Relaxed structures: MgTi4S8

In MgTi4S8, one S atom in 32 (3-fold site) was replaced by N, P or Cl. All runs used one cell of 52 atoms, in which the atoms and the lattice relaxed.

MgTi4S8 (R-3m), relaxed in r2SCAN:
{"group": "R-3m", "cell": {"a": 6.843, "c": 18.493}, "sites": [["Mg", "3a", 0, 0, 0], ["S", "6c", 0, 0, 0.2426], ["S", "18h", 0.0007, 0.5004, 0.2449], ["Ti", "3b", 0, 0, 0.5], ["Ti", "9d", 0, 0.5, 0.5]]}

MgTi4S8 (R-3m), relaxed in PBEsol:
{"group": "R-3m", "cell": {"a": 6.723, "c": 18.437}, "sites": [["Mg", "3a", 0, 0, 0], ["S", "6c", 0, 0, 0.2437], ["S", "18h", 0.0029, 0.5014, 0.2456], ["Ti", "3b", 0, 0, 0.5], ["Ti", "9d", 0, 0.5, 0.5]]}

MgTi4S8 (R-3m), relaxed in HSE03:
{"group": "R-3m", "cell": {"a": 6.796, "c": 18.644}, "sites": [["Mg", "3a", 0, 0, 0], ["S", "6c", 0, 0, 0.2419], ["S", "18h", 0.0005, 0.5002, 0.2442], ["Ti", "3b", 0, 0, 0.5], ["Ti", "9d", 0, 0.5, 0.5]]}

MgTi4S8 (R-3m), relaxed in HSE06:
{"group": "R-3m", "cell": {"a": 6.791, "c": 18.632}, "sites": [["Mg", "3a", 0, 0, 0], ["S", "6c", 0, 0, 0.2419], ["S", "18h", 0.0005, 0.5002, 0.2442], ["Ti", "3b", 0, 0, 0.5], ["Ti", "9d", 0, 0.5, 0.5]]}

N substituting for S (3-fold site) in MgTi4S8 (R-3m), 1 in 32, relaxed in r2SCAN:
{"group": "R3m", "cell": {"a": 13.666, "c": 18.49}, "sites": [["Mg", "3a", 0, 0, 0.0005], ["Mg", "9b", 0.0003, 0.5002, 0.0004], ["N", "3a", 0, 0, 0.2082], ["S", "3a", 0, 0, 0.7584], ["S", "9b", 0.0005, 0.5002, 0.2428], ["S", "9b", 0.0027, 0.5013, 0.7593], ["S", "9b", 0.0832, 0.1664, 0.4228], ["S", "9b", 0.0838, 0.1676, 0.9126], ["S", "9b", 0.1662, 0.0831, 0.5789], ["S", "9b", 0.1703, 0.0851, 0.0867], ["S", "18c", 0.0003, 0.2501, 0.7559], ["S", "18c", 0.0867, 0.4198, 0.9118], ["Ti", "3a", 0, 0, 0.5004], ["Ti", "9b", 0.0008, 0.5004, 0.5008], ["Ti", "9b", 0.0754, 0.1507, 0.1697], ["Ti", "9b", 0.1669, 0.0835, 0.8343], ["Ti", "18c", 0.0837, 0.4148, 0.167]]}

N substituting for S (3-fold site) in MgTi4S8 (R-3m), 1 in 32, relaxed in PBEsol:
{"group": "R3m", "cell": {"a": 13.431, "c": 18.451}, "sites": [["Mg", "3a", 0, 0, 0.0007], ["Mg", "9b", 0, 0.5, 0.0004], ["N", "3a", 0, 0, 0.2082], ["S", "3a", 0, 0, 0.7576], ["S", "9b", 0.0007, 0.5004, 0.2441], ["S", "9b", 0.0026, 0.5013, 0.7581], ["S", "9b", 0.0828, 0.1657, 0.4222], ["S", "9b", 0.0845, 0.169, 0.9135], ["S", "9b", 0.165, 0.0825, 0.5797], ["S", "9b", 0.1719, 0.086, 0.0855], ["S", "18c", 0.0011, 0.2502, 0.7555], ["S", "18c", 0.087, 0.4195, 0.9123], ["Ti", "3a", 0, 0, 0.5003], ["Ti", "9b", 0.0007, 0.5003, 0.5008], ["Ti", "9b", 0.076, 0.1521, 0.1687], ["Ti", "9b", 0.1666, 0.0833, 0.8347], ["Ti", "18c", 0.0835, 0.4152, 0.1672]]}

N substituting for S (3-fold site) in MgTi4S8 (R-3m), 1 in 32, relaxed in HSE03:
{"group": "R3m", "cell": {"a": 13.579, "c": 18.634}, "sites": [["Mg", "3a", 0, 0, 0.001], ["Mg", "9b", 0.0005, 0.5003, 0.0003], ["N", "3a", 0, 0, 0.2078], ["S", "3a", 0, 0, 0.7584], ["S", "9b", 0.0001, 0.5, 0.242], ["S", "9b", 0.003, 0.5015, 0.7601], ["S", "9b", 0.0833, 0.1665, 0.4236], ["S", "9b", 0.0835, 0.1671, 0.912], ["S", "9b", 0.1661, 0.0831, 0.5781], ["S", "9b", 0.1704, 0.0852, 0.0876], ["S", "18c", 0, 0.2501, 0.7565], ["S", "18c", 0.0865, 0.4196, 0.9111], ["Ti", "3a", 0, 0, 0.5003], ["Ti", "9b", 0.0021, 0.501, 0.5009], ["Ti", "9b", 0.0753, 0.1505, 0.1696], ["Ti", "9b", 0.1662, 0.0831, 0.8339], ["Ti", "18c", 0.0831, 0.4143, 0.1671]]}

N substituting for S (3-fold site) in MgTi4S8 (R-3m), 1 in 32, relaxed in HSE06:
{"group": "R3m", "cell": {"a": 13.574, "c": 18.616}, "sites": [["Mg", "3a", 0, 0, 0.0012], ["Mg", "9b", 0.0007, 0.5003, 0.0003], ["N", "3a", 0, 0, 0.2083], ["S", "3a", 0, 0, 0.7577], ["S", "9b", 0.0034, 0.5017, 0.7603], ["S", "9b", 0.0832, 0.1664, 0.4238], ["S", "9b", 0.0834, 0.1667, 0.912], ["S", "9b", 0.1661, 0.0831, 0.5778], ["S", "9b", 0.1669, 0.3339, 0.5751], ["S", "9b", 0.1701, 0.0851, 0.0879], ["S", "18c", 0.0831, 0.4164, 0.423], ["S", "18c", 0.0864, 0.4194, 0.9113], ["Ti", "3a", 0, 0, 0.5003], ["Ti", "9b", 0.0025, 0.5012, 0.5009], ["Ti", "9b", 0.0752, 0.1503, 0.17], ["Ti", "9b", 0.1656, 0.0828, 0.8333], ["Ti", "18c", 0.0822, 0.4135, 0.1671]]}

P substituting for S (3-fold site) in MgTi4S8 (R-3m), 1 in 32, relaxed in r2SCAN:
{"group": "R3m", "cell": {"a": 13.706, "c": 18.46}, "sites": [["Mg", "3a", 0, 0, 0.001], ["Mg", "9b", 0.0004, 0.5002, 0.9995], ["P", "3a", 0, 0, 0.2467], ["S", "3a", 0, 0, 0.7573], ["S", "9b", 0.0001, 0.5, 0.2417], ["S", "9b", 0.0003, 0.5001, 0.7575], ["S", "9b", 0.0832, 0.1663, 0.4216], ["S", "9b", 0.0833, 0.1665, 0.9117], ["S", "9b", 0.1664, 0.0832, 0.5776], ["S", "9b", 0.1675, 0.0837, 0.089], ["S", "18c", 0.0005, 0.2501, 0.7548], ["S", "18c", 0.0831, 0.4154, 0.9116], ["Ti", "3a", 0, 0, 0.4994], ["Ti", "9b", 0.002, 0.501, 0.5003], ["Ti", "9b", 0.0809, 0.1618, 0.1685], ["Ti", "9b", 0.1669, 0.0834, 0.8332], ["Ti", "18c", 0.0833, 0.4154, 0.166]]}

P substituting for S (3-fold site) in MgTi4S8 (R-3m), 1 in 32, relaxed in PBEsol:
{"group": "R3m", "cell": {"a": 13.461, "c": 18.402}, "sites": [["Mg", "3a", 0, 0, 0.0009], ["Mg", "9b", 0.0006, 0.5003, 0.9995], ["P", "3a", 0, 0, 0.2481], ["S", "3a", 0, 0, 0.7561], ["S", "9b", 0, 0.5, 0.243], ["S", "9b", 0.0008, 0.5004, 0.7564], ["S", "9b", 0.0826, 0.1651, 0.4209], ["S", "9b", 0.0838, 0.1676, 0.9123], ["S", "9b", 0.1655, 0.0827, 0.5784], ["S", "9b", 0.1686, 0.0843, 0.0881], ["S", "18c", 0.0015, 0.2506, 0.754], ["S", "18c", 0.0839, 0.415, 0.9123], ["Ti", "3a", 0, 0, 0.4996], ["Ti", "9b", 0.0013, 0.5007, 0.5001], ["Ti", "9b", 0.0813, 0.1627, 0.1682], ["Ti", "9b", 0.1667, 0.0834, 0.8331], ["Ti", "18c", 0.0831, 0.4154, 0.1661]]}

P substituting for S (3-fold site) in MgTi4S8 (R-3m), 1 in 32, relaxed in HSE03:
{"group": "R3m", "cell": {"a": 13.614, "c": 18.609}, "sites": [["Mg", "3a", 0, 0, 0.0016], ["Mg", "9b", 0.001, 0.5005, 0.9993], ["P", "3a", 0, 0, 0.2464], ["S", "3a", 0, 0, 0.7575], ["S", "9b", 0.0005, 0.5003, 0.7583], ["S", "9b", 0.083, 0.166, 0.9112], ["S", "9b", 0.0832, 0.1664, 0.4224], ["S", "9b", 0.1665, 0.0832, 0.5768], ["S", "9b", 0.1668, 0.3335, 0.5743], ["S", "9b", 0.1677, 0.0838, 0.0899], ["S", "18c", 0.0003, 0.25, 0.7553], ["S", "18c", 0.083, 0.4152, 0.9108], ["Ti", "3a", 0, 0, 0.4993], ["Ti", "9b", 0.0033, 0.5017, 0.5003], ["Ti", "9b", 0.0808, 0.1615, 0.1686], ["Ti", "9b", 0.1664, 0.0832, 0.8329], ["Ti", "18c", 0.0829, 0.4151, 0.166]]}

P substituting for S (3-fold site) in MgTi4S8 (R-3m), 1 in 32, relaxed in HSE06:
{"group": "R3m", "cell": {"a": 13.606, "c": 18.596}, "sites": [["Mg", "3a", 0, 0, 0.0018], ["Mg", "9b", 0.0011, 0.5005, 0.9993], ["P", "3a", 0, 0, 0.2466], ["S", "3a", 0, 0, 0.757], ["S", "9b", 0.0007, 0.5004, 0.7584], ["S", "9b", 0.0829, 0.1658, 0.9112], ["S", "9b", 0.0831, 0.1663, 0.4224], ["S", "9b", 0.1664, 0.0832, 0.5767], ["S", "9b", 0.1669, 0.3339, 0.5742], ["S", "9b", 0.1677, 0.0838, 0.0901], ["S", "18c", 0.0003, 0.2501, 0.7552], ["S", "18c", 0.0829, 0.415, 0.9109], ["Ti", "3a", 0, 0, 0.4993], ["Ti", "9b", 0.0039, 0.5019, 0.5004], ["Ti", "9b", 0.0806, 0.1612, 0.1688], ["Ti", "9b", 0.1659, 0.083, 0.8326], ["Ti", "18c", 0.0824, 0.4147, 0.1661]]}

Cl substituting for S (3-fold site) in MgTi4S8 (R-3m), 1 in 32, relaxed in r2SCAN:
{"group": "R3m", "cell": {"a": 13.699, "c": 18.487}, "sites": [["Cl", "3a", 0, 0, 0.2413], ["Mg", "3a", 0, 0, 0.0014], ["Mg", "9b", 0.1674, 0.3348, 0.3333], ["S", "3a", 0, 0, 0.7582], ["S", "9b", 0.0002, 0.5001, 0.2442], ["S", "9b", 0.083, 0.1661, 0.4205], ["S", "9b", 0.0836, 0.1671, 0.9125], ["S", "9b", 0.1654, 0.0827, 0.5788], ["S", "9b", 0.166, 0.083, 0.0907], ["S", "9b", 0.1686, 0.3372, 0.0886], ["S", "18c", 0.0009, 0.2506, 0.2441], ["S", "18c", 0.0839, 0.4169, 0.4223], ["Ti", "3a", 0, 0, 0.5001], ["Ti", "9b", 0.0019, 0.5009, 0.4998], ["Ti", "9b", 0.091, 0.1821, 0.163], ["Ti", "9b", 0.1663, 0.0831, 0.8341], ["Ti", "18c", 0.0036, 0.2488, 0.5007]]}

Cl substituting for S (3-fold site) in MgTi4S8 (R-3m), 1 in 32, relaxed in PBEsol:
{"group": "R3m", "cell": {"a": 13.458, "c": 18.446}, "sites": [["Cl", "3a", 0, 0, 0.2412], ["Mg", "3a", 0, 0, 0.0011], ["Mg", "9b", 0.1675, 0.335, 0.3333], ["S", "3a", 0, 0, 0.7571], ["S", "9b", 0.0001, 0.5001, 0.2452], ["S", "9b", 0.0825, 0.165, 0.4198], ["S", "9b", 0.0841, 0.1681, 0.9131], ["S", "9b", 0.1641, 0.0821, 0.5794], ["S", "9b", 0.1669, 0.0835, 0.0901], ["S", "9b", 0.1688, 0.3376, 0.0876], ["S", "18c", 0.0008, 0.2501, 0.755], ["S", "18c", 0.0829, 0.4161, 0.9116], ["Ti", "3a", 0, 0, 0.4999], ["Ti", "9b", 0.0015, 0.5007, 0.4998], ["Ti", "9b", 0.0909, 0.1818, 0.1635], ["Ti", "9b", 0.1665, 0.0832, 0.834], ["Ti", "18c", 0.0033, 0.2485, 0.5006]]}

Cl substituting for S (3-fold site) in MgTi4S8 (R-3m), 1 in 32, relaxed in HSE03:
{"group": "R3m", "cell": {"a": 13.601, "c": 18.652}, "sites": [["Cl", "3a", 0, 0, 0.2398], ["Mg", "3a", 0, 0, 0.0026], ["Mg", "9b", 0.1675, 0.3349, 0.3329], ["S", "3a", 0, 0, 0.7597], ["S", "9b", 0.0008, 0.5004, 0.2436], ["S", "9b", 0.0831, 0.1662, 0.4204], ["S", "9b", 0.0833, 0.1667, 0.9126], ["S", "9b", 0.1652, 0.0826, 0.5781], ["S", "9b", 0.1665, 0.0832, 0.0924], ["S", "9b", 0.169, 0.3379, 0.089], ["S", "18c", 0.0009, 0.2511, 0.2429], ["S", "18c", 0.0842, 0.4168, 0.423], ["Ti", "3a", 0, 0, 0.4994], ["Ti", "9b", 0.0058, 0.5029, 0.4998], ["Ti", "9b", 0.0918, 0.1836, 0.1631], ["Ti", "9b", 0.1669, 0.0834, 0.8345], ["Ti", "18c", 0.0038, 0.2472, 0.5006]]}

Cl substituting for S (3-fold site) in MgTi4S8 (R-3m), 1 in 32, relaxed in HSE06:
{"group": "R3m", "cell": {"a": 13.597, "c": 18.644}, "sites": [["Cl", "3a", 0, 0, 0.2396], ["Mg", "3a", 0, 0, 0.0037], ["Mg", "9b", 0.1673, 0.3346, 0.3324], ["S", "3a", 0, 0, 0.7599], ["S", "9b", 0.001, 0.5005, 0.2439], ["S", "9b", 0.0831, 0.1662, 0.9136], ["S", "9b", 0.0832, 0.1663, 0.42], ["S", "9b", 0.1651, 0.0826, 0.5779], ["S", "9b", 0.167, 0.0835, 0.0931], ["S", "9b", 0.1691, 0.3382, 0.0889], ["S", "18c", 0.0007, 0.2511, 0.2425], ["S", "18c", 0.0846, 0.4169, 0.4228], ["Ti", "3a", 0, 0, 0.4989], ["Ti", "9b", 0.0101, 0.505, 0.4997], ["Ti", "9b", 0.0921, 0.1842, 0.1629], ["Ti", "9b", 0.1667, 0.0833, 0.8349], ["Ti", "18c", 0.0045, 0.2471, 0.5007]]}
